Crystal record: MnPdCoPt5 (Pmm2)

MnPdCoPt5 was modelled from MnFeCoNi5 (Pmm2; itself made from Ni3Fe by substitution) by replacing Fe by Pd, then replacing Ni by Pt.

PBEsol: plane-wave DFT (VASP), gave the structure
PET-OMat-S: machine-learned potential, relaxed for itself
LAK: meta-GGA DFT (VASP), at the PBEsol geometry

Computing times, on virtual CPUs of a shared server
Method | k-points | One run
PBEsol (VASP) | 10×10×5 | 2.6 min on 12 CPUs
LAK (VASP) | 10×10×5 | 8.1 min on 16 CPUs
PET-OMat-S | n/a | under 1 s on 1 CPU
One run is the wall time to compute the 8-atom cell from scratch, at fixed geometry with those k-points, plus any analysis of its bands, orbitals and charges, which differs between methods.

The density of states is a broadened average over interpolated bands, and can be 20% or more from the value at the Fermi level itself. The formation energy's elemental references include antiferromagnetic fcc Mn. The spins were started parallel, and another order may lie lower.

Formation energy (eV/atom): PBEsol gives −0.139, PET-OMat-S gives −0.179
Spin moment per atom (μB): PBEsol gives 0.80, LAK gives 0.96
Volume per atom (Å³): PBEsol gives 14.17, PET-OMat-S gives 14.82
Bulk modulus (GPa): PET-OMat-S gives 176
Density of states at E_F (states/eV per atom): PBEsol gives 1.23, LAK gives 0.59

It has no band gap in PBEsol, and the states at the Fermi level are mainly Pt d and Co d.

At 0 K, PET-OMat-S finds no imaginary vibration in a supercell of 32 atoms.

data_MnPdCoPt5
_symmetry_space_group_name_H-M 'Pmm2'
_symmetry_Int_Tables_number 25
_cell_length_a 3.816
_cell_length_b 3.858
_cell_length_c 7.703
_cell_angle_alpha 90
_cell_angle_beta 90
_cell_angle_gamma 90
loop_
_atom_site_label
_atom_site_fract_x
_atom_site_fract_y
_atom_site_fract_z
Mn1 0 0 0.9954
Pd1 0 0 0.5081
Co1 0 0.5 0.7509
Pt1 0.5 0 0.7559
Pt2 0.5 0.5 0.9919
Pt3 0 0.5 0.2448
Pt4 0.5 0 0.2436
Pt5 0.5 0.5 0.5093